Ba2SrFeSe6 (I4/m)

This crystal was built from Ba2SrFeO6 (I4/m) by replacing O by Se.

Method
VASP relaxed the cell in PBEsol, with PBE PAW potentials (Fe, Se, Sr_sv, Ba_sv_GW), a 520 eV cutoff, Gaussian smearing of 0.1 eV. A copy was also relaxed with r2SCAN (VASP).

Computing times, on virtual CPUs of a shared AMD EPYC server
Method | k-points | One run
PBEsol (VASP) | 7×7×7 | not given
r2SCAN (VASP) | 7×7×7 | not given
r2SCAN+SOC (VASP) | 7×7×7 | not given
HSE06 (VASP) | 4×4×4 | not given
PBEsol+DMFT (w2dynamics) | 6×6×6 | 20 min on 8 CPUs
One run is the wall time to compute the 10-atom cell from scratch, at fixed geometry with those k-points, plus any analysis of its bands, orbitals and charges, which differs between methods. DMFT's k-points and times are for primitive cells, which can have fewer atoms, and one run covers its bands and all the iterations of its loop.

An atom moved by 0.9 Å as the cell relaxed, so its bonds may not be those that it was built with. The cell's proportions changed by 24% as it relaxed. A machine-learned potential finds that this structure, once disturbed, distorts and gains at least 57 meV per atom. The density of states is a broadened average over interpolated bands, and can be 20% or more from the value at the Fermi level itself. The spins were started parallel, and another order may lie lower.

Properties
Property | Method and value
Band gap (eV) | PBEsol gives 0.00, r2SCAN gives 0.61
Formation energy (eV/atom) | PBEsol gives −1.174, r2SCAN gives −1.418
Spin moment per atom (μB) | PBEsol gives 0.39, r2SCAN gives 0.40
Volume per atom (Å³) | PBEsol gives 28.05, r2SCAN gives 29.41
Density of states at E_F (states/eV per atom) | PBEsol gives 0.27

It has no band gap in PBEsol, and the states at the Fermi level are mainly Fe d. Dynamical mean-field theory (PBEsol+DMFT in w2dynamics; U = 7.2 eV and J = 0.82 eV on Fe d; a static U of 3 eV on Se p) describes the paramagnet at 600 K. Such results depend on U and J, and a gap is typically 0.6 eV off. The paramagnet is an insulator, whose states are 44% Fe d just below the gap and 7% just above. It has a gap of about 0.2 eV and unscreened d moments of up to 3.9 μB.

Structure
The crystal is tetragonal (I4/m). Its primitive cell in extended XYZ format, in Å:
10
Lattice="-3.4102 3.4102 6.0295 3.4102 -3.4102 6.0295 3.4102 3.4102 -6.0295" pbc="T T T"
Se 0 0 3.106
Se 0 0 8.953
Se 1.09 2.774 0
Se 2.321 0.636 6.029
Se 4.046 1.09 0
Se -0.636 2.321 6.03
Fe 0 0 6.03
Sr 0 0 0
Ba 0 3.41 3.015
Ba 3.41 0 3.015